Relaxed structures: MgZnAl4O8

In MgZnAl4O8, one Al atom in 8 (site 4 of 4) was replaced by In or Sn. All runs used one cell of 28 atoms, in which the atoms and the lattice relaxed.

MgZnAl4O8 (P1), relaxed in PBE (VASP):
28
Lattice="3.094 0.562 -5.3142 -3.0939 0.5623 -5.3141 -1.5474 8.5562 -0.0005" pbc="T T T"
O 0 1.982 -8.754
Al 0 3.936 -8.54
O 0 5.843 -8.348
Al -1.547 0.982 -7.966
O -1.547 3.8 -7.665
Zn -1.547 6.545 -7.366
O -1.548 8.508 -7.172
O -1.547 1.703 -6.085
O 1.547 1.703 -6.085
Al -1.547 3.661 -5.888
Al 1.547 3.661 -5.888
O -1.547 5.567 -5.676
O 1.547 5.567 -5.676
Al -3.094 0.694 -5.294
Al 0 0.694 -5.294
O -3.094 3.546 -5.003
O 0 3.546 -5.003
Mg -3.094 6.216 -4.728
Mg 0 6.216 -4.728
O -3.095 8.192 -4.513
O -0.001 8.192 -4.513
O 0 1.419 -3.44
Al 0 3.374 -3.226
O 0 5.281 -3.034
Al -1.547 0.42 -2.652
O -1.547 3.238 -2.351
Zn -1.547 5.983 -2.052
O -1.548 7.946 -1.858

In substituting for Al (site 4 of 4) in MgZnAl4O8 (P1), 1 in 8, relaxed in PBE (VASP):
28
Lattice="3.1488 0.5669 -5.4175 -3.149 0.5669 -5.4176 -1.5744 8.5364 -0.0102" pbc="T T T"
O 0.141 2.023 -9.003
Al 0.018 3.94 -8.718
O -0.014 5.83 -8.511
In -1.577 1.004 -8.113
O -1.577 3.721 -7.828
Zn -1.559 6.522 -7.515
O -1.438 8.474 -7.244
O 1.573 1.769 -6.18
O -1.573 1.717 -6.041
Al -1.575 3.66 -5.989
Al 1.576 3.669 -6.002
O -1.578 5.554 -5.819
O 1.577 5.576 -5.799
Al -3.154 0.684 -5.397
Al 0.005 0.688 -5.395
O -3.152 3.603 -5.097
O 0.003 3.616 -5.092
Mg -0.002 6.157 -4.86
Mg -3.148 6.145 -4.836
O -0.002 8.16 -4.756
O -3.145 8.114 -4.61
O -0.14 1.46 -3.587
Al -0.016 3.39 -3.298
O 0.01 5.313 -3.089
Al -1.572 0.407 -2.72
O -1.57 3.286 -2.387
Zn -1.593 5.932 -2.098
O -1.712 7.9 -1.829

Sn substituting for Al (site 4 of 4) in MgZnAl4O8 (P1), 1 in 8, spin-polarized, relaxed in PBE (VASP):
28
Lattice="3.1614 0.5621 -5.4499 -3.1624 0.5623 -5.4505 -1.5811 8.5484 -0.0015" pbc="T T T"
Al -0.033 1.263 -10.888
O 0.141 2.015 -9.062
Al 0.02 3.945 -8.764
O -0.013 5.83 -8.559
Sn -1.584 0.926 -8.163
O -1.585 3.721 -7.87
Zn -1.565 6.519 -7.562
O -1.389 8.479 -7.259
O 1.577 1.786 -6.172
O -1.579 1.712 -6.069
Al -1.584 3.671 -6.02
Al 1.583 3.676 -6.026
O -1.59 5.56 -5.857
O 1.589 5.578 -5.831
Al 0.027 0.701 -5.434
O -3.159 3.609 -5.119
O -0.003 3.63 -5.114
Mg -3.16 6.147 -4.861
Mg -0.003 6.145 -4.895
O -0.002 8.161 -4.822
O -3.155 8.121 -4.615
O -0.14 1.459 -3.613
Al -0.019 3.4 -3.311
O 0.008 5.32 -3.105
Al -1.579 0.385 -2.779
O -1.577 3.282 -2.392
Zn -1.601 5.933 -2.106
O -1.775 7.911 -1.81
